CrPd3Co2O6 (C2/m)

The starting structure is that of PdCoO2 (R-3m), with 1/3 of the Co replaced by Cr in one ordered arrangement.

How was it computed?
PBEsol: plane-wave DFT (our DFT code), gave the structure
SevenNet-0: machine-learned potential, relaxed for itself
r2SCAN: meta-GGA DFT (VASP), at the PBEsol geometry

Computing times, on virtual CPUs of a shared Intel Xeon (Granite Rapids) server
Method | k-points | One run
PBEsol (our DFT code) | 8×8×6 | 50 s on 16 CPUs
r2SCAN (VASP) | 8×8×6 | not given
SevenNet-0 | n/a | under 1 s on 1 CPU
One run is the wall time to compute the 12-atom cell from scratch, at fixed geometry with those k-points, plus any analysis of its bands, orbitals and charges, which differs between methods.

The density of states is a broadened average over interpolated bands, and can be 20% or more from the value at the Fermi level itself. PBEsol often misses the gap of magnetic compounds like this one. Bulk CrPd3Co2O6 was computed with parallel spins. At its relaxed geometry under PBEsol, the lower of two antiparallel starts ends within 15 meV per magnetic atom, so the true order is left open.

What does the calculation predict?
Property | PBEsol | SevenNet-0 | r2SCAN
Formation energy (eV/atom) | −1.063 | n/a | n/a
Spin moment per atom (μB) | 0.25 | n/a | 0.25
Volume per atom (Å³) | 10.34 | 12.01 | n/a
Density of states within 0.4 eV of E_F (states/eV per atom) | 0.37 | n/a | 0.17

It has no band gap in PBEsol.

What is known of its stability?
At 0 K, SevenNet-0 finds a vibration that is very soft or unstable.

Where are the atoms?
data_CrPd3Co2O6
_symmetry_space_group_name_H-M 'C2/m'
_symmetry_Int_Tables_number 12
_cell_length_a 4.911
_cell_length_b 8.506
_cell_length_c 6.16
_cell_angle_alpha 90
_cell_angle_beta 105.43
_cell_angle_gamma 90
loop_
_atom_site_label
_atom_site_fract_x
_atom_site_fract_y
_atom_site_fract_z
O1 0.1048 0 0.3347
O2 0.1149 0.3301 0.3347
Cr1 0 0.5 0.5
Co1 0 0.1666 0.5
Pd1 0 0 0
Pd2 0 0.3295 0